Magnetic moments of MgGd2TiO6 (P21/c)

The starting structure is that of MgDy2TiO6 (P21/c), with Dy replaced by Gd.

Method
VASP relaxed the atoms and the lattice in PBE+U, with PBE PAW potentials (O, Mg, Ti_pv, Gd), a 520 eV cutoff, Gaussian smearing of 0.05 eV, U = 6 eV on Gd f and 5×4×3 k-points along the computed cell's own vectors. The spins are collinear and spin–orbit coupling is left out, so no moment has an orbital part. An atom's moment is the part within a sphere round it, so the atoms' moments needn't add up to the cell's. In a test, a search of spin orders like the one below ended with antiparallel spins for three in four known antiferromagnets, and with parallel ones for seven in eight ferromagnets.

Computing times, on virtual CPUs of a shared Intel Xeon server
Method | k-points | Work | Runs | Total CPU time
PBE+U (VASP) | 5×4×3 | 1 cell of 20 atoms, relaxed | 4 | 3.7 h
A total includes any relaxation, mostly from another method's geometry, and further runs for band edges, spin states, other properties or references, whose cells and meshes can differ.

The PBE+U formation energy is against the pure elements, each relaxed by the same method. It includes the fitted corrections of Wang et al. (2021) that the Materials Project uses: −0.687 eV for each O. In a test on known compounds, such values lay typically 0.05 eV per atom from measured enthalpies, and over 0.18 in one case of ten. It doesn't show whether the crystal is stable against other compounds.

Results
Net spin moment of the 20-atom cell: PBE+U gives 28.00 μB
Formation energy: PBE+U gives −3.652 eV/atom
Volume: PBE+U gives 11.86 Å³ per atom

In PBE+U the state given has parallel spins, and a gap at the computed k-points. Its spins started with sizes of 0.6 μB on Ti and 7 μB on Gd. The crystal was first relaxed from a start with parallel spins, and two other patterns of signs were then tried at that geometry. The first state is the one given. The nearest other had antiparallel spins that cancel, and lay within 1 meV per atom of Gd of it, above or below. So small a difference leaves the true order open. The relaxation kept the symmetry of the atoms and their starting spins. Any distortions of under 0.02 Å were then averaged out.

Structure
The crystal is monoclinic, P21/c (No. 14), with a = 5.397 Å, b = 5.662 Å, c = 9.438 Å, β = 124.7°. These and the sites are of the conventional cell, and the computed one has 20 atoms.

Element | Site | Position | Spin moment in PBE+U (μB)
O | 4e | 0.1374, 0.9625, 0.2431 | −0.02
O | 4e | 0.2470, 0.2930, 0.0578 | −0.02
O | 4e | 0.3478, 0.8087, 0.0524 | −0.02
Mg | 2d | 1/2, 0, 1/2 | 0.00
Ti | 2a | 0, 0, 0 | 0.00
Gd | 4e | 0.7323, 0.0624, 0.2484 | 6.84